Tl2InCrF6 (Fm-3m)

The starting structure is that of Tl2InGaF6 (Fm-3m), with Ga replaced by Cr.

Method
VASP relaxed the atoms and the lattice in PBE+U, with PBE PAW potentials (F, Cr_pv, In_d, Tl_d), a 520 eV cutoff, Gaussian smearing of 0.05 eV, U = 3.7 eV on Cr d and 4×4×4 k-points along the computed cell's own vectors. r2SCAN was run once at that geometry, with no U, from the same starting spins. Its potential for Cr has the 3p shell in the core. The spins are collinear and spin–orbit coupling is left out, so no moment has an orbital part. An atom's moment is the part within a sphere round it, so the atoms' moments needn't add up to the cell's. In a test, such moments on V to Ni lay typically 0.2 to 0.4 μB from measured ordered moments. In a test, a search of spin orders like the one below ended with antiparallel spins for three in four known antiferromagnets, and with parallel ones for seven in eight ferromagnets.

Computing times, on virtual CPUs of a shared Intel Xeon server
Method | k-points | Work | Runs | Total CPU time
PBE+U (VASP) | 4×4×4 | 1 cell of 20 atoms, relaxed | 7 | 4.2 h
r2SCAN (VASP) | 4×4×4 | 1 cell of 20 atoms, fixed geometry | 1 | 2.4 h
A total includes any relaxation, mostly from another method's geometry, and further runs for band edges, spin states, other properties or references, whose cells and meshes can differ.

A machine-learned potential finds that the relaxed structure, once disturbed, distorts and gains about 18 meV per atom or more. The PBE+U formation energy is against the pure elements, each relaxed by the same method but with no U on Cr. It includes the fitted corrections of Wang et al. (2021) that the Materials Project uses: −0.462 eV for each F and −1.999 eV for each Cr. In a test on known compounds, such values lay typically 0.05 eV per atom from measured enthalpies, and over 0.18 in one case of ten. It doesn't show whether the crystal is stable against other compounds.

Results
Property | Method and value
Net spin moment of the 20-atom cell | PBE+U gives 0.00 μB, r2SCAN gives 0.00 μB
Formation energy | PBE+U gives −2.441 eV/atom
Volume | PBE+U gives 18.69 Å³ per atom

In PBE+U the state given has antiparallel spins that cancel, and a gap at the computed k-points. Its spins started with sizes of 4 μB on Cr. The cell was doubled to hold this order. The crystal was first relaxed from a start with parallel spins, and two other patterns of signs were then tried at that geometry. The lower lay 2 meV per atom of Cr below the first state, so it was relaxed in its turn and is the one given. The first had parallel spins, with a net moment of 6.00 μB for this cell. So small a difference leaves the true order open. The relaxation kept the symmetry of the atoms and their starting spins. Any distortions of under 0.02 Å were then averaged out.

Structure
The crystal is cubic (Fm-3m). Its 20-atom cell in JSON:
{"lattice_angstrom": [[-4.5381, 4.5381, 0.0], [0.0, -4.5381, -4.5381], [-9.0763, -4.5381, 4.5381]], "species": ["F", "F", "F", "F", "F", "F", "F", "F", "F", "F", "F", "F", "Cr", "Cr", "In", "In", "Tl", "Tl", "Tl", "Tl"], "fractional": [[0.2842, 0.6421, 0.6421], [0.2842, 0.8579, 0.8579], [0.7158, 0.6421, 0.6421], [0.2842, 0.4264, 0.8579], [0.7158, 0.0736, 0.6421], [0.7158, 0.8579, 0.8579], [0.2842, 0.1421, 0.1421], [0.2842, 0.3579, 0.3579], [0.7158, 0.1421, 0.1421], [0.2842, 0.9264, 0.3579], [0.7158, 0.5736, 0.1421], [0.7158, 0.3579, 0.3579], [0.5, 0.75, 0.75], [0.5, 0.25, 0.25], [0.0, 0.0, 0.0], [0.0, 0.5, 0.5], [0.75, 0.375, 0.875], [0.25, 0.125, 0.625], [0.75, 0.875, 0.375], [0.25, 0.625, 0.125]]}

Spin moments in μB, in the same order of atoms:
PBE+U: 0.00 0.00 0.00 0.00 0.00 0.00 0.00 0.00 0.00 0.00 0.00 0.00 2.95 −2.95 0.00 0.00 0.00 0.00 0.00 0.00
r2SCAN: 0.01 0.01 0.01 0.01 0.01 0.01 −0.01 −0.01 −0.01 −0.01 −0.01 −0.01 2.90 −2.90 0.00 0.00 0.00 0.00 0.00 0.00